Relaxed structures: MgTi2Ga2

Films of MgTi2Ga2 with (100) faces were cut to different thicknesses. Each has the bulk's composition, and bare surfaces. Indices refer to the conventional cell of the ordered crystal (P4/mbm). The in-plane lattice was held at the bulk's, and all atoms relaxed.

The (100) surface of MgTi2Ga2 (P4/mbm), 3.5 Å film, relaxed in r2SCAN (VASP):
5
Lattice="6.9517 0 0 0 3.4831 0 0 0 15.4236" pbc="T T F"
Ga 2.593 0 6.535
Ti 4.529 1.742 6.869
Mg 0 0 7.712
Ti 2.423 1.742 8.554
Ga 4.359 0 8.888

The (100) surface of MgTi2Ga2 (P4/mbm), 3.5 Å film, relaxed in PBEsol (VASP):
5
Lattice="6.9326 0 0 0 3.4407 0 0 0 15.4236" pbc="T T F"
Ga 2.574 0 6.397
Ti 4.511 1.72 7.066
Mg 0 0 7.712
Ti 2.421 1.72 8.358
Ga 4.359 0 9.027

The (100) surface of MgTi2Ga2 (P4/mbm), 6.9 Å film, relaxed in r2SCAN (VASP):
10
Lattice="6.9517 0 0 0 3.4831 0 0 0 18.8899" pbc="T T F"
Ga 2.643 0 6.7
Ti 4.559 1.742 6.69
Mg 6.945 0 7.632
Ga 4.411 0 8.669
Ti 2.297 1.742 8.797
Ti 5.773 1.742 10.093
Ga 0.935 0 10.22
Mg 3.469 0 11.258
Ga 6.119 0 12.19
Ti 1.083 1.742 12.2

The (100) surface of MgTi2Ga2 (P4/mbm), 6.9 Å film, relaxed in PBEsol (VASP):
10
Lattice="6.9326 0 0 0 3.4407 0 0 0 18.8899" pbc="T T F"
Ga 2.64 0 6.696
Ti 4.569 1.72 6.693
Mg 6.93 0 7.639
Ga 4.376 0 8.665
Ti 2.283 1.72 8.821
Ti 5.75 1.72 10.069
Ga 0.909 0 10.225
Mg 3.464 0 11.251
Ga 6.106 0 12.194
Ti 1.102 1.72 12.197
